Monoclinic Ti2Ta3Si4 from first principles

Ti2Ta3Si4 was modelled from Hf2Ta3Si4 (P21/c) by replacing Hf by Ti.

Structure relaxed by r2SCAN in our DFT code. Also run on that structure: the hybrid HSE06 (our DFT code) and the hybrid HSE12+SOC (our DFT code). Relaxed separately: the machine-learned potential PET-OMat-S.

Computing times, on virtual CPUs of a shared AMD EPYC server
Method | k-points | One run
r2SCAN (our DFT code) | 5×5×5 | 2 min on 1 CPU
r2SCAN (VASP) | 5×5×5 | not given
r2SCAN+SOC (our DFT code) | 5×5×5 | 3.3 min on 4 CPUs
HSE06 (our DFT code) | 5×5×5 | 71 s on 8 CPUs
HSE12+SOC (our DFT code) | 5×5×5 | 5.9 min on 16 CPUs
PET-OMat-S | n/a | under 1 s on 1 CPU
One run is the wall time to compute the 18-atom cell from scratch, at fixed geometry with those k-points, plus any analysis of its bands, orbitals and charges, which differs between methods.

HSE06 tends to make a metal's bands too wide and its moments too large, so a GGA is often nearer to measurement. HSE12+SOC tends to make a metal's bands too wide and its moments too large, so a GGA is often nearer to measurement. HSE12 is a refit of the screened hybrid HSE06, with more exact exchange. The density of states is a broadened average over interpolated bands, and can be 20% or more from the value at the Fermi level itself.

The crystal is monoclinic, P21/c (No. 14), with a = 6.732 Å, b = 6.754 Å, c = 6.538 Å, β = 109.3°. Its sites are Si 4e (0.022, 0.628, 0.131), 4e (0.425, 0.028, 0.149); Ti 4e (0.684, 0.330, 0.057); Ta 2a (0, 0, 0), 4e (0.249, 0.319, 0.256).

Property | Method and value
Formation energy (eV/atom) | r2SCAN gives −0.694, PET-OMat-S gives −0.648
Volume per atom (Å³) | r2SCAN gives 15.58, PET-OMat-S gives 15.83
Bulk modulus (GPa) | PET-OMat-S gives 171
Density of states within 0.4 eV of E_F (states/eV per atom) | r2SCAN gives 0.40, HSE06 gives 0.32, HSE12+SOC gives 0.29

It has no band gap in r2SCAN, and the states at the Fermi level are mainly Ti d and Ta d. It has none in HSE06 or HSE12+SOC either.

At 0 K, PET-OMat-S finds no imaginary vibration at the zone centre.